Crystal record: TiRhCu4 (F-43m)

The starting structure is a calculated one from the Alexandria database (agm001186176).

How was it computed?
Structure relaxed by r2SCAN in our DFT code. Relaxed separately: the hybrid HSE06 (our DFT code).

Computing times, on virtual CPUs of a shared AMD EPYC server
Method | k-points | One run
r2SCAN (our DFT code) | 10×10×10 | 52 s on 1 CPU
SCAN (GPAW) | 10×10×10 | not given
HSE06 (our DFT code) | 8×8×8 | 45 s on 6 CPUs
HISS (our DFT code) | 8×8×8 | 49 s on 6 CPUs
One run is the wall time to compute the 6-atom cell from scratch, at fixed geometry with those k-points, plus any analysis of its bands, orbitals and charges, which differs between methods.

The plasma energy is the unscreened one, from the bands' slopes on the Fermi surface, which was sampled on a fine grid of its own, and not on the k-mesh. It is not the plasmon's energy, which is shifted by transitions between bands. Among metals that have been measured, Drude fits to optical data mostly come within 10% of such values for simple and noble metals. They are up to about 40% lower for transition metals and their compounds, and lower still for strongly correlated ones. The resistivity is only the part that phonons cause in a perfect, ordered crystal, by the Boltzmann equation with harmonic phonons and no thermal expansion. In tests, half of 74 compounds measured 1.1 to 2 times r2SCAN's value, or 1.2 to 2.1 times PBEsol's, in part from their defects. A quarter measured more, carbides often several times as much, and a few about a third less than was computed. HSE06 tends to make a metal's bands too wide and its moments too large, so a GGA is often nearer to measurement.

Where are the atoms?
data_TiRhCu4
_symmetry_space_group_name_H-M 'F-43m'
_symmetry_Int_Tables_number 216
_cell_length_a 6.693
_cell_length_b 6.693
_cell_length_c 6.693
_cell_angle_alpha 90
_cell_angle_beta 90
_cell_angle_gamma 90
loop_
_atom_site_label
_atom_site_fract_x
_atom_site_fract_y
_atom_site_fract_z
Ti1 0 0 0
Cu1 0.1249 0.1249 0.6249
Rh1 0.25 0.25 0.25

What does the calculation predict?
Property | Method and value
Formation energy (eV/atom) | r2SCAN gives −0.193, HSE06 gives −0.150
Volume per atom (Å³) | r2SCAN gives 12.49, HSE06 gives 12.69
Resistivity from phonons at 300 K (mean over directions), in μΩ cm | r2SCAN gives 31.4
Drude plasma energy (mean over directions), in eV | r2SCAN gives 3.56

It has no band gap in r2SCAN, and the states at the Fermi level are mainly Ti d and Cu d. It has none in HSE06 or HISS either.

What is known of its stability?
At 0 K, r2SCAN finds no imaginary vibration in a supercell of 384 atoms.